Relaxed structures: Co2NiIr2Al5

The Ir and Ni atoms of Co2NiIr2Al5 were arranged in different patterns on the sites that they share. All patterns used one cell of 20 atoms with 6 of these sites, and the atoms and the lattice relaxed.

Co2NiIr2Al5 (P1), Cm order, spin-polarized, relaxed in r2SCAN:
20
Lattice="-6.2074 2.0657 0.011 1.3873 4.1296 -4.8745 1.3889 -4.1281 -4.8728" pbc="T T T"
Al -1.388 2.066 -8.223
Al -4.092 2.067 -7.29
Co 0.697 2.066 -6.825
Al -0.705 0.002 -6.351
Ni -2.064 -2.063 -5.813
Ni -2.064 2.066 -5.814
Al -3.439 0.002 -5.411
Al -3.44 4.131 -5.412
Ir -4.81 2.067 -4.878
Al 0.025 -2.064 -4.366
Al 0.024 2.065 -4.367
Ir -1.389 0.001 -3.893
Ir -1.39 4.13 -3.894
Al -2.776 2.065 -3.349
Co -4.115 0.002 -2.929
Co -4.116 4.13 -2.93
Al -5.48 2.066 -2.417
Co -0.691 2.065 -1.951
Al -2.093 0.001 -1.477
Ir -6.198 2.066 -0.004

Co2NiIr2Al5 (P1), Cm order, spin-polarized, relaxed in PBEsol:
20
Lattice="-6.164 2.0596 0.0037 1.3718 4.1174 -4.8587 1.3718 -4.1209 -4.8617" pbc="T T T"
Ir -0.019 -0.003 -8.734
Al -1.393 2.056 -8.184
Al -4.065 2.057 -7.278
Co 0.699 -2.062 -6.805
Co 0.699 2.057 -6.804
Al -0.719 -0.002 -6.336
Ni -2.052 -2.061 -5.787
Ni -2.052 2.058 -5.786
Al -3.415 -0.002 -5.42
Al -3.415 4.118 -5.419
Ir 1.377 -0.002 -4.879
Al 0.013 -2.061 -4.359
Al 0.013 2.058 -4.357
Ir -1.391 -0.001 -3.874
Al -2.765 2.058 -3.324
Co -4.098 -0.002 -2.956
Co -4.098 4.118 -2.954
Al -5.437 2.058 -2.418
Al -2.091 -0.001 -1.476
Ir 0.005 0 -0.018

Co2NiIr2Al5 (P-1), P-1 order, relaxed in PBEsol:
{"group": "P-1", "cell": {"a": 6.464, "b": 6.529, "c": 6.529, "alpha": 66.21, "beta": 89.1, "gamma": 78.22}, "sites": [["Al", "1b", 0, 0, 0.5], ["Al", "1h", 0.5, 0.5, 0.5], ["Al", "2i", 0.1071, 0.5055, 0.6925], ["Al", "2i", 0.2067, 0.9942, 0.9018], ["Al", "2i", 0.3123, 0.5055, 0.0954], ["Al", "2i", 0.4006, 0.9947, 0.2957], ["Co", "2i", 0.1486, 0.7513, 0.2954], ["Co", "2i", 0.3491, 0.7562, 0.694], ["Ir", "2i", 0.0499, 0.2501, 0.0959], ["Ir", "2i", 0.2523, 0.2515, 0.4966], ["Ni", "2i", 0.4452, 0.2567, 0.8949]]}

Co2NiIr2Al5 (P-1), C2/m order, spin-polarized, relaxed in r2SCAN:
{"group": "P-1", "cell": {"a": 4.135, "b": 5.065, "c": 6.508, "alpha": 104.63, "beta": 108.49, "gamma": 90.01}, "sites": [["Al", "1h", 0.5, 0.5, 0.5], ["Al", "2i", 0.0939, 0.8965, 0.6877], ["Al", "2i", 0.3024, 0.6958, 0.105], ["Co", "2i", 0.1002, 0.4029, 0.7004], ["Ir", "2i", 0.301, 0.2001, 0.1019], ["Ni", "1f", 0.5, 0, 0.5]]}

Co2NiIr2Al5 (P-1), C2/m order, spin-polarized, relaxed in PBEsol:
{"group": "P-1", "cell": {"a": 4.135, "b": 5.052, "c": 6.44, "alpha": 75.93, "beta": 71.28, "gamma": 89.97}, "sites": [["Al", "1e", 0.5, 0.5, 0], ["Al", "2i", 0.0928, 0.8969, 0.8145], ["Al", "2i", 0.3036, 0.6949, 0.3928], ["Co", "2i", 0.1007, 0.4082, 0.7989], ["Ir", "2i", 0.2999, 0.198, 0.4], ["Ni", "1d", 0.5, 0, 0]]}

Co2NiIr2Al5 (P1), P1 order, relaxed in PBEsol:
20
Lattice="-6.2069 2.0474 0.023 1.3975 4.0957 -4.8474 1.3994 -4.0883 -4.8406" pbc="T T T"
Al -1.334 2.082 -8.216
Co -2.709 0.009 -7.735
Al -4.103 2.048 -7.227
Co 0.729 2.057 -6.801
Al -0.593 0.001 -6.292
Ir -2.002 2.041 -5.814
Al -3.469 4.069 -5.351
Al -3.461 0.034 -5.339
Ni -4.744 2.051 -4.829
Al 0.057 -1.974 -4.342
Al 0.08 1.983 -4.332
Ni -1.406 0.005 -3.917
Ir -1.348 4.094 -3.875
Al -2.758 2.021 -3.385
Co -4.157 0.001 -2.9
Al 0.682 0.004 -2.505
Co -0.679 2.042 -1.96
Al -2.034 0.008 -1.557
Ir -3.433 2.057 -0.989
Ir 0.002 0.003 -0.031
